Relaxed structures: NiCu3

Biaxial strain was applied to NiCu3 in the (001) plane. Positive strain is tensile. Indices refer to the conventional cell of the ordered crystal (C2/m). On the cubic axes of the simpler crystal in which Ni and Cu aren't told apart, (001) is of the type {311}. The atoms and the rest of the lattice relaxed, so that the only stress is the imposed one.

NiCu3 (C2/m), +0.75% biaxial strain in the (001) plane, relaxed in PBEsol (VASP):
{"group": "C2/m", "cell": {"a": 8.349, "b": 2.525, "c": 4.294, "beta": 100.9}, "sites": [["Cu", "2b", 0, 0.5, 0], ["Cu", "4i", 0.2484, 0.5, 0.7474], ["Ni", "2c", 0, 0, 0.5]]}

NiCu3 (C2/m), +1.5% biaxial strain in the (001) plane, relaxed in PBEsol (VASP):
{"group": "C2/m", "cell": {"a": 8.411, "b": 2.544, "c": 4.266, "beta": 101.69}, "sites": [["Cu", "2b", 0, 0.5, 0], ["Cu", "4i", 0.2484, 0.5, 0.7475], ["Ni", "2c", 0, 0, 0.5]]}

NiCu3 (C2/m), +2.25% biaxial strain in the (001) plane, relaxed in PBEsol (VASP):
{"group": "C2/m", "cell": {"a": 8.474, "b": 2.562, "c": 4.238, "beta": 102.6}, "sites": [["Cu", "2b", 0, 0.5, 0], ["Cu", "4i", 0.2484, 0.5, 0.7476], ["Ni", "2c", 0, 0, 0.5]]}

NiCu3 (C2/m), +2.25% biaxial strain in the (001) plane, other dimensions held, relaxed in PBEsol (VASP):
{"group": "C2/m", "cell": {"a": 8.473, "b": 2.562, "c": 4.327, "beta": 100.43}, "sites": [["Cu", "2b", 0, 0.5, 0], ["Cu", "4i", 0.2481, 0.5, 0.747], ["Ni", "2c", 0, 0, 0.5]]}
